Relaxed structures: Sc2InGaO6

In Sc2InGaO6, every Sc atom was replaced by Al or Y. Each began in the structure of Sc2InGaO6, and the atoms and the lattice relaxed within its symmetry.

Y2InGaO6 (R3), held on the lattice of Sc2InGaO6, relaxed in PBEsol (VASP):
{"group": "R3", "cell": {"a": 5.272, "c": 14.184}, "sites": [["Ga", "3a", 0, 0, 0.3514], ["In", "3a", 0, 0, 0.1378], ["O", "9b", 0.0346, 0.7001, 0.4164], ["O", "9b", 0.0649, 0.3803, 0.9227], ["Y", "3a", 0, 0, 0.6375], ["Y", "3a", 0, 0, 0.8559]]}
